Relaxed structures: Pt3PdGe2Si2

A uniaxial stress strained Pt3PdGe2Si2 along [001]. Positive strain is tensile. Indices refer to the conventional cell of the ordered crystal (Pm). The atoms and the rest of the lattice relaxed, so that the only stress is the imposed one.

Pt3PdGe2Si2 (Pm), -0.8% uniaxial strain along [001], relaxed in r2SCAN (VASP):
{"group": "Pm", "cell": {"a": 5.704, "b": 3.644, "c": 6.041, "beta": 90.28}, "sites": [["Ge", "1b", 0.3192, 0.5, 0.9151], ["Ge", "1b", 0.8149, 0.5, 0.5869], ["Pd", "1b", 0.5042, 0.5, 0.2982], ["Pt", "1a", 0.493, 0, 0.6811], ["Pt", "1a", 0.9965, 0, 0.8147], ["Pt", "1b", 0.0041, 0.5, 0.2035], ["Si", "1a", 0.1788, 0, 0.4179], ["Si", "1a", 0.6895, 0, 0.0827]]}

Pt3PdGe2Si2 (Pm), -0.8% uniaxial strain along [001], relaxed in PBEsol (GPAW):
{"group": "Pm", "cell": {"a": 5.665, "b": 3.637, "c": 6.009, "beta": 90.24}, "sites": [["Ge", "1b", 0.3209, 0.5, 0.9145], ["Ge", "1b", 0.8167, 0.5, 0.587], ["Pd", "1b", 0.4989, 0.5, 0.3023], ["Pt", "1a", 0.4971, 0, 0.6811], ["Pt", "1a", 0.9994, 0, 0.8153], ["Pt", "1b", 0.9994, 0.5, 0.1993], ["Si", "1a", 0.18, 0, 0.4151], ["Si", "1a", 0.6876, 0, 0.0855]]}

Pt3PdGe2Si2 (Pm), +0.8% uniaxial strain along [001], relaxed in r2SCAN (VASP):
{"group": "Pm", "cell": {"a": 5.686, "b": 3.615, "c": 6.139, "beta": 90.28}, "sites": [["Ge", "1b", 0.3192, 0.5, 0.9177], ["Ge", "1b", 0.8145, 0.5, 0.5847], ["Pd", "1b", 0.5041, 0.5, 0.2983], ["Pt", "1a", 0.4918, 0, 0.6813], ["Pt", "1a", 0.9953, 0, 0.8142], ["Pt", "1b", 0.0042, 0.5, 0.2037], ["Si", "1a", 0.1801, 0, 0.4191], ["Si", "1a", 0.6907, 0, 0.0812]]}

Pt3PdGe2Si2 (Pm), +0.8% uniaxial strain along [001], relaxed in PBEsol (GPAW):
{"group": "Pm", "cell": {"a": 5.651, "b": 3.604, "c": 6.106, "beta": 90.25}, "sites": [["Ge", "1b", 0.3211, 0.5, 0.9174], ["Ge", "1b", 0.8165, 0.5, 0.5844], ["Pd", "1b", 0.4989, 0.5, 0.3025], ["Pt", "1a", 0.4959, 0, 0.6814], ["Pt", "1a", 0.9983, 0, 0.8147], ["Pt", "1b", 0.9996, 0.5, 0.1994], ["Si", "1a", 0.1811, 0, 0.4167], ["Si", "1a", 0.6886, 0, 0.0834]]}

Pt3PdGe2Si2 (Pm), +1.6% uniaxial strain along [001], relaxed in r2SCAN (VASP):
{"group": "Pm", "cell": {"a": 5.675, "b": 3.602, "c": 6.188, "beta": 90.29}, "sites": [["Ge", "1b", 0.3193, 0.5, 0.9189], ["Ge", "1b", 0.8142, 0.5, 0.5837], ["Pd", "1b", 0.5042, 0.5, 0.2983], ["Pt", "1a", 0.4912, 0, 0.6813], ["Pt", "1a", 0.9947, 0, 0.8139], ["Pt", "1b", 0.0043, 0.5, 0.2038], ["Si", "1a", 0.1808, 0, 0.4195], ["Si", "1a", 0.6914, 0, 0.0805]]}

Pt3PdGe2Si2 (Pm), +1.6% uniaxial strain along [001], relaxed in PBEsol (GPAW):
{"group": "Pm", "cell": {"a": 5.643, "b": 3.589, "c": 6.154, "beta": 90.25}, "sites": [["Ge", "1b", 0.3211, 0.5, 0.9187], ["Ge", "1b", 0.8164, 0.5, 0.5832], ["Pd", "1b", 0.499, 0.5, 0.3024], ["Pt", "1a", 0.4953, 0, 0.6815], ["Pt", "1a", 0.9977, 0, 0.8146], ["Pt", "1b", 0.9997, 0.5, 0.1996], ["Si", "1a", 0.1817, 0, 0.4174], ["Si", "1a", 0.6891, 0, 0.0826]]}

Pt3PdGe2Si2 (Pm), +1.6% uniaxial strain along [001], other dimensions held, relaxed in r2SCAN (VASP):
{"group": "Pm", "cell": {"a": 5.695, "b": 3.628, "c": 6.188, "beta": 90.29}, "sites": [["Ge", "1b", 0.3183, 0.5, 0.9177], ["Ge", "1b", 0.8133, 0.5, 0.5849], ["Pd", "1b", 0.5057, 0.5, 0.2972], ["Pt", "1a", 0.4899, 0, 0.6812], ["Pt", "1a", 0.9936, 0, 0.8139], ["Pt", "1b", 0.0057, 0.5, 0.2048], ["Si", "1a", 0.181, 0, 0.4188], ["Si", "1a", 0.6924, 0, 0.0815]]}

Pt3PdGe2Si2 (Pm), +1.6% uniaxial strain along [001], other dimensions held, relaxed in PBEsol (GPAW):
{"group": "Pm", "cell": {"a": 5.658, "b": 3.62, "c": 6.154, "beta": 90.25}, "sites": [["Ge", "1b", 0.3202, 0.5, 0.9174], ["Ge", "1b", 0.8156, 0.5, 0.5845], ["Pd", "1b", 0.5002, 0.5, 0.3016], ["Pt", "1a", 0.4943, 0, 0.6815], ["Pt", "1a", 0.9969, 0, 0.8145], ["Pt", "1b", 0.0008, 0.5, 0.2003], ["Si", "1a", 0.182, 0, 0.4164], ["Si", "1a", 0.6901, 0, 0.0837]]}
